Crystal record: TaNb5P6 (Imm2)

The starting structure is that of NbP (I4_1md), with 1/6 of the Nb replaced by Ta in one ordered arrangement.

The geometry is from PBE (GPAW, 450 eV cutoff) under symmetry constraints. Single-point runs followed with r2SCAN (VASP). Values from the machine-learned potential PET-MAD-S 1.6 follow a separate relaxation.

Computing times, on virtual CPUs of a shared server
Method | k-points | One run
PBE (GPAW) | 10×10×10 | 6.7 min on 8 CPUs
r2SCAN (VASP) | 10×10×10 | not given
PET-MAD-S 1.6 | n/a | under 1 s on 1 CPU
One run is the wall time to compute the 12-atom cell from scratch, at fixed geometry with those k-points, plus any analysis of its bands, orbitals and charges, which differs between methods.

The density of states is a broadened average over interpolated bands, and can be 20% or more from the value at the Fermi level itself. The formation energy's elemental references include orthorhombic P.

data_TaNb5P6
_symmetry_space_group_name_H-M 'Imm2'
_symmetry_Int_Tables_number 44
_cell_length_a 3.341
_cell_length_b 10.038
_cell_length_c 11.421
_cell_angle_alpha 90
_cell_angle_beta 90
_cell_angle_gamma 90
loop_
_atom_site_label
_atom_site_fract_x
_atom_site_fract_y
_atom_site_fract_z
P1 0 0.1669 0.9174
P2 0 0.333 0.1675
P3 0.5 0 0.4173
P4 0 0 0.1671
Nb1 0 0.1664 0.5001
Nb2 0 0.3336 0.75
Nb3 0 0.5 0.4997
Ta1 0 0 0.7503

Property | Method and value
Formation energy (eV/atom) | PBE gives −1.036, PET-MAD-S 1.6 gives −1.094
Volume per atom (Å³) | PBE gives 15.96, PET-MAD-S 1.6 gives 15.94
Bulk modulus (GPa) | PET-MAD-S 1.6 gives 170
Density of states within 0.4 eV of E_F (states/eV per atom) | PBE gives 0.26, r2SCAN gives 0.22

It has no band gap in PBE, and the states at the Fermi level are mainly Nb d.

At 0 K, PET-MAD-S 1.6 finds no imaginary vibration in a supercell of 48 atoms.